Computed properties of LaWF6 (Fm-3m)

This crystal was built from ScWF6 (R-3) by replacing Sc by La.

Method
Our DFT code relaxed the cell in r2SCAN, with our DFT code's soft PAW datasets, plane waves to 500 eV, Gaussian smearing of 0.1 eV. A copy was also relaxed with the hybrid HSE06 (our DFT code), PBEsol (our DFT code) and r2SCAN+SOC (our DFT code).

Computing times, on virtual CPUs of a shared AMD EPYC server
Method | k-points | One run
r2SCAN (our DFT code) | 9×9×9 | 40 s on 1 CPU
PBEsol (our DFT code) | 9×9×9 | 20 s on 1 CPU
OFR2 (VASP) | 9×9×9 | not given
r2SCAN+SOC (our DFT code) | 9×9×9 | 2.4 min on 2 CPUs
HSE06 (our DFT code) | 7×7×7 | 1.7 min on 6 CPUs
One run is the wall time to compute the 8-atom cell from scratch, at fixed geometry with those k-points, plus any analysis of its bands, orbitals and charges, which differs between methods.

HSE06 tends to make a metal's bands too wide and its moments too large, so a GGA is often nearer to measurement. The density of states is a broadened average over interpolated bands, and can be 20% or more from the value at the Fermi level itself. A review of the runs doubts the highest phonon at Γ from HSE06 (our DFT code), as the result may have an error that comes from the set-up or the analysis.

Properties
Property | r2SCAN | HSE06 | PBEsol | r2SCAN+SOC
Formation energy (eV/atom) | −3.015 | −2.843 | −2.798 | −3.053
Volume per atom (Å³) | 20.95 | 20.84 | 20.58 | 21.03
Bulk modulus (GPa) | n/a | n/a | 80 | n/a
Density of states at E_F (states/eV per atom) | 1.78 | 1.62 | 1.70 | 1.18
Shear modulus (GPa) | n/a | n/a | 20 | n/a
Highest phonon at Γ (cm⁻¹) | 552 | 436 | 551 | n/a

It has no band gap in r2SCAN, and the states at the Fermi level are mainly W d. It has none in HSE06 either.

Stability
At 0 K, r2SCAN finds no imaginary vibration at the zone centre, though HSE06 finds it unstable, with imaginary vibration at the zone centre (down to 1494i cm⁻¹).

Structure
data_LaWF6
_symmetry_space_group_name_H-M 'Fm-3m'
_symmetry_Int_Tables_number 225
_cell_length_a 8.752
_cell_length_b 8.752
_cell_length_c 8.752
_cell_angle_alpha 90
_cell_angle_beta 90
_cell_angle_gamma 90
loop_
_atom_site_label
_atom_site_fract_x
_atom_site_fract_y
_atom_site_fract_z
F1 0 0 0.2681
La1 0 0 0
W1 0 0 0.5